Crystal record: GeSi11 (Cm)

The starting structure is that of Si (Fd-3m), with 1/12 of the Si replaced by Ge in one ordered arrangement.

The geometry is from PBE (GPAW, 350 eV cutoff) under symmetry constraints. Single-point runs followed with G0W0@PBEsol (VASP). Values from the machine-learned potential PET-MAD-S 1.6 follow a separate relaxation.

Computing times, on virtual CPUs of a shared server
Method | k-points | One run
PBE (GPAW) | 7×7×3 | 2.6 min on 2 CPUs
r2SCAN (GPAW) | 7×7×3 | 6.9 min on 2 CPUs
HSE06@PBE (GPAW) | 4×4×2 | 1.8 min on 6 CPUs
G0W0@PBEsol (VASP) | 3×3×1 | not given
PET-MAD-S 1.6 | n/a | under 1 s on 1 CPU
One run is the wall time to compute the 12-atom cell from scratch, at fixed geometry with those k-points, plus any analysis of its bands, orbitals and charges, which differs between methods.

The G0W0@PBEsol k-mesh misses a band edge, which was reached by a step of 0.11 eV along the PBE bands.

The crystal is monoclinic (Cm). Its primitive cell in POSCAR format:
GeSi11
1.0
-5.6086 -3.7233 0
-6.732 0 0
4.4856 1.3534 -9.9418
Si Ge
11 1
Direct
0.5004 0.5004 0.6255
0.0002 0.0002 0.75
0.83 0.83 0.2924
0.3332 0.3332 0.418
0.4995 0.4995 0.1204
0.1673 0.1673 0.9578
0.6666 0.6666 0.0819
0.8338 0.8338 0.7916
0.3329 0.3329 0.915
0.169 0.169 0.4625
0.6673 0.6673 0.585
0.9998 0.9998 0.25

Property | PBE | G0W0@PBEsol | PET-MAD-S 1.6
Band gap (eV) | 0.59 | 1.03 | n/a
Formation energy (eV/atom) | 0.007 | n/a | 0.002
Volume per atom (Å³) | 20.77 | n/a | 20.36
Bulk modulus (GPa) | 86 | n/a | 86

In PBE the gap is indirect; the valence edge is mainly Si p; the conduction edge is mainly Si s, Si p and Si d.

At 0 K, PET-MAD-S 1.6 finds no imaginary vibration in a supercell of 48 atoms.